Relaxed structures: Pt2Ni2GeSi3

In Pt2Ni2GeSi3, every Ni atom was replaced by Co, Ru or Pd. Each began in the structure of Pt2Ni2GeSi3, and the atoms and the lattice relaxed within its symmetry.

Pt2Ni2GeSi3 (Pm), relaxed in r2SCAN (VASP):
{"group": "Pm", "cell": {"a": 5.413, "b": 3.475, "c": 5.868, "beta": 90.19}, "sites": [["Ge", "1a", 0.6849, 0, 0.1076], ["Ni", "1b", 0.006, 0.5, 0.2021], ["Ni", "1b", 0.4851, 0.5, 0.3062], ["Pt", "1a", 0.0033, 0, 0.809], ["Pt", "1a", 0.4989, 0, 0.6797], ["Si", "1a", 0.1799, 0, 0.4011], ["Si", "1b", 0.3218, 0.5, 0.9354], ["Si", "1b", 0.8202, 0.5, 0.559]]}

Pt2Ni2GeSi3 (Pm), relaxed in LDA (VASP):
{"group": "Pm", "cell": {"a": 5.372, "b": 3.455, "c": 5.802, "beta": 90.21}, "sites": [["Ge", "1a", 0.6854, 0, 0.1119], ["Ni", "1b", 0.0039, 0.5, 0.1996], ["Ni", "1b", 0.4823, 0.5, 0.3083], ["Pt", "1a", 0.0048, 0, 0.8105], ["Pt", "1a", 0.5005, 0, 0.6785], ["Si", "1a", 0.1808, 0, 0.3969], ["Si", "1b", 0.322, 0.5, 0.9349], ["Si", "1b", 0.8202, 0.5, 0.5594]]}

Pt2Co2GeSi3 (Pm), relaxed in r2SCAN (VASP):
{"group": "Pm", "cell": {"a": 5.315, "b": 3.413, "c": 5.958, "beta": 90.14}, "sites": [["Co", "1b", 0.0014, 0.5, 0.2073], ["Co", "1b", 0.4895, 0.5, 0.3007], ["Ge", "1a", 0.686, 0, 0.1065], ["Pt", "1a", 0.0018, 0, 0.806], ["Pt", "1a", 0.498, 0, 0.6839], ["Si", "1a", 0.1833, 0, 0.3978], ["Si", "1b", 0.3197, 0.5, 0.9448], ["Si", "1b", 0.8202, 0.5, 0.553]]}

Pt2Co2GeSi3 (Pm), relaxed in LDA (VASP):
{"group": "Pm", "cell": {"a": 5.285, "b": 3.383, "c": 5.901, "beta": 90.14}, "sites": [["Co", "1b", 0.4872, 0.5, 0.3034], ["Co", "1b", 0.9996, 0.5, 0.2042], ["Ge", "1a", 0.6879, 0, 0.1104], ["Pt", "1a", 0.0023, 0, 0.8062], ["Pt", "1a", 0.4985, 0, 0.684], ["Si", "1a", 0.1855, 0, 0.3941], ["Si", "1b", 0.3193, 0.5, 0.9451], ["Si", "1b", 0.8197, 0.5, 0.5525]]}

Pt2Ru2GeSi3 (Pm), relaxed in r2SCAN (VASP):
{"group": "Pm", "cell": {"a": 5.664, "b": 3.218, "c": 6.37, "beta": 90.19}, "sites": [["Ge", "1a", 0.6877, 0, 0.9273], ["Pt", "1a", 0.4908, 0, 0.2957], ["Pt", "1a", 0.9967, 0, 0.2126], ["Ru", "1b", 0.002, 0.5, 0.8005], ["Ru", "1b", 0.4947, 0.5, 0.6898], ["Si", "1a", 0.1875, 0, 0.5729], ["Si", "1b", 0.3193, 0.5, 0.0503], ["Si", "1b", 0.8213, 0.5, 0.4509]]}

Pt2Ru2GeSi3 (Pm), relaxed in PBEsol (Quantum ESPRESSO):
{"group": "Pm", "cell": {"a": 5.657, "b": 3.178, "c": 6.348, "beta": 90.19}, "sites": [["Ge", "1a", 0.6874, 0, 0.9288], ["Pt", "1a", 0.0006, 0, 0.2092], ["Pt", "1a", 0.4946, 0, 0.2991], ["Ru", "1b", 0.0003, 0.5, 0.8005], ["Ru", "1b", 0.4926, 0.5, 0.6901], ["Si", "1a", 0.1871, 0, 0.5715], ["Si", "1b", 0.3179, 0.5, 0.0499], ["Si", "1b", 0.8195, 0.5, 0.451]]}

Pt2Ru2GeSi3 (Pm), relaxed in LDA (VASP):
{"group": "Pm", "cell": {"a": 5.642, "b": 3.178, "c": 6.325, "beta": 90.2}, "sites": [["Ge", "1a", 0.688, 0, 0.928], ["Pt", "1a", 0.0009, 0, 0.2092], ["Pt", "1a", 0.4948, 0, 0.2992], ["Ru", "1b", 0, 0.5, 0.8004], ["Ru", "1b", 0.4925, 0.5, 0.6903], ["Si", "1a", 0.1876, 0, 0.5719], ["Si", "1b", 0.3173, 0.5, 0.0507], ["Si", "1b", 0.8189, 0.5, 0.4503]]}

Pt2Pd2GeSi3 (Pm), relaxed in r2SCAN (VASP):
{"group": "Pm", "cell": {"a": 5.622, "b": 3.575, "c": 6.085, "beta": 90.08}, "sites": [["Ge", "1a", 0.6804, 0, 0.0815], ["Pd", "1b", 0.0075, 0.5, 0.1992], ["Pd", "1b", 0.4949, 0.5, 0.3118], ["Pt", "1a", 0.0034, 0, 0.8021], ["Pt", "1a", 0.4976, 0, 0.6866], ["Si", "1a", 0.1797, 0, 0.4227], ["Si", "1b", 0.3183, 0.5, 0.9164], ["Si", "1b", 0.8181, 0.5, 0.5796]]}

Pt2Pd2GeSi3 (Pm), relaxed in LDA (VASP):
{"group": "Pm", "cell": {"a": 5.568, "b": 3.563, "c": 5.996, "beta": 90.11}, "sites": [["Ge", "1a", 0.6809, 0, 0.0861], ["Pd", "1b", 0.0042, 0.5, 0.1964], ["Pd", "1b", 0.4912, 0.5, 0.3135], ["Pt", "1a", 0.0062, 0, 0.804], ["Pt", "1a", 0.5006, 0, 0.6853], ["Si", "1a", 0.18, 0, 0.4184], ["Si", "1b", 0.3187, 0.5, 0.9157], ["Si", "1b", 0.8182, 0.5, 0.5806]]}

Pt2Ru2GeSi3 (Pm), held on the lattice of Pt2Ni2GeSi3, relaxed in r2SCAN (VASP):
{"group": "Pm", "cell": {"a": 5.413, "b": 3.475, "c": 5.868, "beta": 90.19}, "sites": [["Ge", "1a", 0.6817, 0, 0.0925], ["Pt", "1a", 0.0061, 0, 0.7968], ["Pt", "1a", 0.502, 0, 0.6952], ["Ru", "1b", 0.4843, 0.5, 0.3127], ["Ru", "1b", 0.994, 0.5, 0.1953], ["Si", "1a", 0.1769, 0, 0.4108], ["Si", "1b", 0.3264, 0.5, 0.9316], ["Si", "1b", 0.8286, 0.5, 0.5651]]}

Pt2Ru2GeSi3 (Pm), held on the lattice of Pt2Ni2GeSi3, relaxed in PBEsol (Quantum ESPRESSO):
{"group": "Pm", "cell": {"a": 5.391, "b": 3.47, "c": 5.822, "beta": 90.21}, "sites": [["Ge", "1a", 0.6802, 0, 0.095], ["Pt", "1a", 0.0093, 0, 0.7998], ["Pt", "1a", 0.5053, 0, 0.6922], ["Ru", "1b", 0.4819, 0.5, 0.3139], ["Ru", "1b", 0.9917, 0.5, 0.1939], ["Si", "1a", 0.1763, 0, 0.4085], ["Si", "1b", 0.3267, 0.5, 0.9298], ["Si", "1b", 0.8287, 0.5, 0.5669]]}

Pt2Ru2GeSi3 (Pm), held on the lattice of Pt2Ni2GeSi3, relaxed in LDA (VASP):
{"group": "Pm", "cell": {"a": 5.371, "b": 3.455, "c": 5.801, "beta": 90.21}, "sites": [["Ge", "1a", 0.6806, 0, 0.0954], ["Pt", "1a", 0.0097, 0, 0.7999], ["Pt", "1a", 0.5056, 0, 0.6918], ["Ru", "1b", 0.4815, 0.5, 0.3139], ["Ru", "1b", 0.9916, 0.5, 0.1938], ["Si", "1a", 0.1765, 0, 0.4087], ["Si", "1b", 0.3263, 0.5, 0.9292], ["Si", "1b", 0.8282, 0.5, 0.5674]]}
